Relaxed structures: LiZn3

Films of LiZn3 with (0001) faces were cut to different thicknesses. Each has the bulk's composition, and bare surfaces. The in-plane lattice was held at the bulk's, and all atoms relaxed.

LiZn3 (P63/mmc), relaxed in PBEsol (VASP):
{"group": "P6_3/mmc", "cell": {"a": 5.409, "c": 4.296}, "sites": [["Li", "2d", "1/3", "2/3", 0.75], ["Zn", "6h", 0.1675, 0.3351, 0.25]]}

The (0001) surface of LiZn3 (P63/mmc), 4.3 Å film, relaxed in PBEsol (VASP):
8
Lattice="5.4091 0 0 -2.7045 4.6844 0 0 0 15.148" pbc="T T F"
Li 0 3.123 5.994
Zn 1.398 0.807 6.562
Zn 4.011 0.807 6.562
Zn 2.705 3.07 6.562
Zn 0 1.614 8.586
Zn -1.307 3.877 8.586
Zn 1.307 3.877 8.586
Li 2.705 1.561 9.154

The (0001) surface of LiZn3 (P63/mmc), 6.4 Å film, relaxed in r2SCAN (VASP):
12
Lattice="5.4355 0 0 -2.7177 4.7073 0 0 0 17.2961" pbc="T T F"
Li 0 3.138 6.292
Zn 1.354 0.782 6.414
Zn 4.082 0.782 6.414
Zn 2.718 3.144 6.414
Zn 0 1.592 8.648
Li 2.718 1.569 8.648
Zn -1.339 3.911 8.648
Zn 1.339 3.911 8.648
Zn 1.354 0.782 10.882
Zn 4.082 0.782 10.882
Zn 2.718 3.144 10.882
Li 0 3.138 11.004

The (0001) surface of LiZn3 (P63/mmc), 6.4 Å film, relaxed in PBEsol (VASP):
12
Lattice="5.4091 0 0 -2.7045 4.6844 0 0 0 17.2961" pbc="T T F"
Li 0 3.123 6.243
Zn 1.347 0.778 6.429
Zn 4.062 0.778 6.429
Zn 2.705 3.129 6.429
Zn 0 1.592 8.648
Li 2.705 1.561 8.648
Zn -1.326 3.889 8.648
Zn 1.326 3.889 8.648
Zn 1.347 0.778 10.867
Zn 4.062 0.778 10.867
Zn 2.705 3.129 10.867
Li 0 3.123 11.053

The (0001) surface of LiZn3 (P63/mmc), 8.6 Å film, relaxed in r2SCAN (VASP):
16
Lattice="5.4355 0 0 -2.7177 4.7073 0 0 0 19.4441" pbc="T T F"
Li 0 3.138 6.172
Zn 1.357 0.783 6.428
Zn 4.079 0.783 6.428
Zn 2.718 3.14 6.428
Zn 0 1.584 8.598
Zn -1.346 3.915 8.598
Zn 1.346 3.915 8.598
Li 2.718 1.569 8.663
Zn 1.372 0.792 10.846
Zn 4.064 0.792 10.846
Li 0 3.138 10.782
Zn 2.718 3.123 10.846
Zn 0 1.567 13.016
Zn -1.361 3.924 13.016
Zn 1.361 3.924 13.016
Li 2.718 1.569 13.272

The (0001) surface of LiZn3 (P63/mmc), 8.6 Å film, relaxed in PBEsol (VASP):
16
Lattice="5.4091 0 0 -2.7045 4.6844 0 0 0 19.4441" pbc="T T F"
Li 0 3.123 6.161
Zn 1.353 0.781 6.451
Zn 4.056 0.781 6.451
Zn 2.705 3.122 6.451
Zn 0 1.577 8.6
Zn -1.338 3.896 8.6
Zn 1.338 3.896 8.6
Li 2.705 1.561 8.686
Zn 1.366 0.789 10.844
Zn 4.043 0.789 10.844
Li 0 3.123 10.758
Zn 2.705 3.107 10.844
Zn 0 1.563 12.993
Zn -1.351 3.903 12.993
Zn 1.351 3.903 12.993
Li 2.705 1.561 13.283
